Relaxed structures: ScTl2BiS4

In ScTl2BiS4, one Bi atom in 4 was replaced by Ge, Cd or Pb. All runs used one cell of 32 atoms, in which the atoms and the lattice relaxed.

ScTl2BiS4 (P2/m), relaxed in r2SCAN+SOC:
{"group": "P2/m", "cell": {"a": 6.921, "b": 3.945, "c": 7.74, "beta": 106.86}, "sites": [["Bi", "1f", 0, 0.5, 0.5], ["S", "2m", 0.2552, 0, 0.7038], ["S", "2n", 0.2864, 0.5, 0.3066], ["Sc", "1g", 0.5, 0, 0.5], ["Tl", "1a", 0, 0, 0], ["Tl", "1e", 0.5, 0.5, 0]]}

Ge substituting for Bi in ScTl2BiS4 (P2/m), 1 in 4, relaxed in r2SCAN:
{"group": "C2/m", "cell": {"a": 13.67, "b": 15.566, "c": 8.747, "beta": 121.74}, "sites": [["Bi", "2c", 0, 0, 0.5], ["Bi", "4h", 0, 0.2531, 0.5], ["Ge", "2d", 0, 0.5, 0.5], ["S", "4i", 0.2238, 0.5, 0.6847], ["S", "4i", 0.2397, 0, 0.6922], ["S", "8j", 0.0214, 0.3848, 0.3089], ["S", "8j", 0.0273, 0.126, 0.2941], ["S", "8j", 0.2405, 0.2489, 0.693], ["Sc", "8j", 0.2487, 0.3762, 0.502], ["Tl", "2a", 0, 0, 0], ["Tl", "2b", 0, 0.5, 0], ["Tl", "4g", 0, 0.2582, 0], ["Tl", "8j", 0.2485, 0.3758, 0.9911]]}

Ge substituting for Bi in ScTl2BiS4 (P2/m), 1 in 4, relaxed in PBEsol:
{"group": "C2/m", "cell": {"a": 13.582, "b": 15.42, "c": 8.563, "beta": 122.33}, "sites": [["Bi", "2c", 0, 0, 0.5], ["Bi", "4h", 0, 0.2533, 0.5], ["Ge", "2d", 0, 0.5, 0.5], ["S", "4i", 0.2281, 0.5, 0.6891], ["S", "4i", 0.2414, 0, 0.6968], ["S", "8j", 0.0218, 0.3834, 0.302], ["S", "8j", 0.0254, 0.1261, 0.2894], ["S", "8j", 0.242, 0.2492, 0.6969], ["Sc", "8j", 0.2485, 0.3762, 0.5017], ["Tl", "2a", 0, 0, 0], ["Tl", "2b", 0, 0.5, 0], ["Tl", "4g", 0, 0.2575, 0], ["Tl", "8j", 0.2488, 0.3758, 0.9924]]}

Ge substituting for Bi in ScTl2BiS4 (P2/m), 1 in 4, relaxed in r2SCAN+SOC:
{"group": "C2/m", "cell": {"a": 13.678, "b": 15.552, "c": 8.733, "beta": 121.86}, "sites": [["Bi", "2c", 0, 0, 0.5], ["Bi", "4h", 0, 0.2532, 0.5], ["Ge", "2d", 0, 0.5, 0.5], ["S", "4i", 0.2234, 0.5, 0.6852], ["S", "4i", 0.2404, 0, 0.6929], ["S", "8j", 0.0211, 0.3851, 0.3079], ["S", "8j", 0.0274, 0.126, 0.2925], ["S", "8j", 0.2411, 0.2489, 0.6938], ["Sc", "8j", 0.2486, 0.3761, 0.502], ["Tl", "2a", 0, 0, 0], ["Tl", "2b", 0, 0.5, 0], ["Tl", "4g", 0, 0.257, 0], ["Tl", "8j", 0.248, 0.3757, 0.9901]]}

Cd substituting for Bi in ScTl2BiS4 (P2/m), 1 in 4, relaxed in r2SCAN:
{"group": "C2/m", "cell": {"a": 13.815, "b": 15.682, "c": 8.673, "beta": 122.47}, "sites": [["Bi", "2c", 0, 0, 0.5], ["Bi", "4h", 0, 0.2533, 0.5], ["Cd", "2d", 0, 0.5, 0.5], ["S", "4i", 0.2389, 0.5, 0.6969], ["S", "4i", 0.2401, 0, 0.6937], ["S", "8j", 0.0247, 0.3786, 0.3011], ["S", "8j", 0.0253, 0.1249, 0.2928], ["S", "8j", 0.2405, 0.2494, 0.6941], ["Sc", "8j", 0.2496, 0.3761, 0.5026], ["Tl", "2a", 0, 0, 0], ["Tl", "2b", 0, 0.5, 0], ["Tl", "4g", 0, 0.2534, 0], ["Tl", "8j", 0.2465, 0.3761, 0.9894]]}

Cd substituting for Bi in ScTl2BiS4 (P2/m), 1 in 4, relaxed in PBEsol:
{"group": "C2/m", "cell": {"a": 13.666, "b": 15.49, "c": 8.531, "beta": 122.72}, "sites": [["Bi", "2c", 0, 0, 0.5], ["Bi", "4h", 0, 0.2531, 0.5], ["Cd", "2d", 0, 0.5, 0.5], ["S", "4i", 0.2399, 0.5, 0.6994], ["S", "4i", 0.2416, 0, 0.6974], ["S", "8j", 0.0238, 0.3794, 0.2974], ["S", "8j", 0.0244, 0.1252, 0.2888], ["S", "8j", 0.2421, 0.2491, 0.6973], ["Sc", "8j", 0.2496, 0.376, 0.5025], ["Tl", "2a", 0, 0, 0], ["Tl", "2b", 0, 0.5, 0], ["Tl", "4g", 0, 0.2538, 0], ["Tl", "8j", 0.2471, 0.3761, 0.9911]]}

Cd substituting for Bi in ScTl2BiS4 (P2/m), 1 in 4, relaxed in r2SCAN+SOC:
{"group": "C2/m", "cell": {"a": 13.827, "b": 15.672, "c": 8.65, "beta": 122.59}, "sites": [["Bi", "2c", 0, 0, 0.5], ["Bi", "4h", 0, 0.2534, 0.5], ["Cd", "2d", 0, 0.5, 0.5], ["S", "4i", 0.2389, 0.5, 0.6975], ["S", "4i", 0.2408, 0, 0.6945], ["S", "8j", 0.0242, 0.3788, 0.2998], ["S", "8j", 0.0253, 0.1248, 0.2907], ["S", "8j", 0.2411, 0.2493, 0.6949], ["Sc", "8j", 0.2496, 0.3761, 0.5028], ["Tl", "2a", 0, 0, 0], ["Tl", "2b", 0, 0.5, 0], ["Tl", "4g", 0, 0.253, 0], ["Tl", "8j", 0.2466, 0.3761, 0.9891]]}

Pb substituting for Bi in ScTl2BiS4 (P2/m), 1 in 4, relaxed in r2SCAN:
{"group": "C2/m", "cell": {"a": 13.955, "b": 15.771, "c": 8.711, "beta": 122.78}, "sites": [["Bi", "2c", 0, 0, 0.5], ["Bi", "4h", 0, 0.2515, 0.5], ["Pb", "2d", 0, 0.5, 0.5], ["S", "4i", 0.2394, 0, 0.6954], ["S", "4i", 0.2455, 0.5, 0.6937], ["S", "8j", 0.0247, 0.1252, 0.2967], ["S", "8j", 0.0269, 0.3721, 0.2894], ["S", "8j", 0.2393, 0.251, 0.6942], ["Sc", "8j", 0.2499, 0.3755, 0.4989], ["Tl", "2a", 0, 0, 0], ["Tl", "2b", 0, 0.5, 0], ["Tl", "4g", 0, 0.2496, 0], ["Tl", "8j", 0.2482, 0.3759, 0.9929]]}

Pb substituting for Bi in ScTl2BiS4 (P2/m), 1 in 4, relaxed in PBEsol:
{"group": "C2/m", "cell": {"a": 13.814, "b": 15.589, "c": 8.559, "beta": 123.11}, "sites": [["Bi", "2c", 0, 0, 0.5], ["Bi", "4h", 0, 0.2515, 0.5], ["Pb", "2d", 0, 0.5, 0.5], ["S", "4i", 0.2411, 0, 0.6986], ["S", "4i", 0.2469, 0.5, 0.6973], ["S", "8j", 0.0236, 0.125, 0.2917], ["S", "8j", 0.0261, 0.3721, 0.2857], ["S", "8j", 0.241, 0.2508, 0.6976], ["Sc", "8j", 0.2498, 0.3755, 0.4991], ["Tl", "2a", 0, 0, 0], ["Tl", "2b", 0, 0.5, 0], ["Tl", "4g", 0, 0.2494, 0], ["Tl", "8j", 0.2484, 0.3759, 0.9942]]}

Pb substituting for Bi in ScTl2BiS4 (P2/m), 1 in 4, relaxed in r2SCAN+SOC:
{"group": "C2/m", "cell": {"a": 13.98, "b": 15.757, "c": 8.686, "beta": 123.01}, "sites": [["Bi", "2c", 0, 0, 0.5], ["Bi", "4h", 0, 0.2515, 0.5], ["Pb", "2d", 0, 0.5, 0.5], ["S", "4i", 0.2402, 0, 0.6964], ["S", "4i", 0.2458, 0.5, 0.6947], ["S", "8j", 0.0245, 0.1252, 0.2945], ["S", "8j", 0.0265, 0.3723, 0.2875], ["S", "8j", 0.2401, 0.251, 0.6952], ["Sc", "8j", 0.2498, 0.3756, 0.4989], ["Tl", "2a", 0, 0, 0], ["Tl", "2b", 0, 0.5, 0], ["Tl", "4g", 0, 0.2499, 0], ["Tl", "8j", 0.2482, 0.3759, 0.9925]]}
